Dy3Co2Si2 (Pbcm)

The starting structure is that of Sm3Rh2Ge2 (Pbcm), with Sm replaced by Dy, Rh replaced by Co, and Ge replaced by Si.

Method
VASP relaxed the atoms and the lattice in PBE, with PBE PAW potentials (Si, Co, Dy_3), a 520 eV cutoff, Gaussian smearing of 0.1 eV and 5×4×2 k-points along the computed cell's own vectors. The spins are collinear and spin–orbit coupling is left out, so no moment has an orbital part. An atom's moment is the part within a sphere round it, so the atoms' moments needn't add up to the cell's.

Computing times, on virtual CPUs of a shared Intel Xeon server
Method | k-points | Work | Runs | Total CPU time
PBE (VASP) | 5×4×2 | 1 cell of 28 atoms, relaxed | 4 | 8.3 h
A total includes any relaxation, mostly from another method's geometry, and further runs for band edges, spin states, other properties or references, whose cells and meshes can differ.

The 4f electrons of Dy are frozen in the core, as in Dy³⁺, so no computed moment includes theirs. By Hund's rules the free ion has 10 μB, from spin and orbit together, and a crystal's field can lower that. The PBE formation energy is against the pure elements, each relaxed by the same method, and has no fitted corrections. In a test on known compounds, such values lay typically 0.05 eV per atom from measured enthalpies, and over 0.18 in one case of ten. It doesn't show whether the crystal is stable against other compounds.

Structure
The crystal is orthorhombic, Pbcm (No. 57), with a = 5.523 Å, b = 7.604 Å, c = 12.543 Å. These and the sites are of the conventional cell, and the computed one has 28 atoms.

Element | Site | Position | Spin moment in PBE, without the 4f electrons of Dy (μB)
Si | 4d | 0.1546, 0.0980, 1/4 | 0.00
Si | 4c | 0.6121, 1/4, 0 | 0.00
Co | 8e | 0.3690, 0.0289, 0.0870 | 0.00
Dy | 8e | 0.1399, 0.3932, 0.1012 | 0.00
Dy | 4d | 0.6304, 0.2491, 1/4 | 0.00

Results
Property | Method and value
Net spin moment of the 28-atom cell, without the 4f electrons of Dy | PBE gives 0.00 μB
Formation energy | PBE gives −0.644 eV/atom
Volume | PBE gives 18.81 Å³ per atom

In PBE the state given has no atom with a moment of 0.1 μB or more, and no gap or one of under 0.1 eV. Its spins started with sizes of 2.5 μB on Co. The crystal was first relaxed from a start with parallel spins, and two other patterns of signs were then tried at that geometry. Both ended with much the same moments as the first. An order that wasn't tried may lie lower. The relaxation kept the symmetry of the atoms and their starting spins. Any distortions of under 0.02 Å were then averaged out.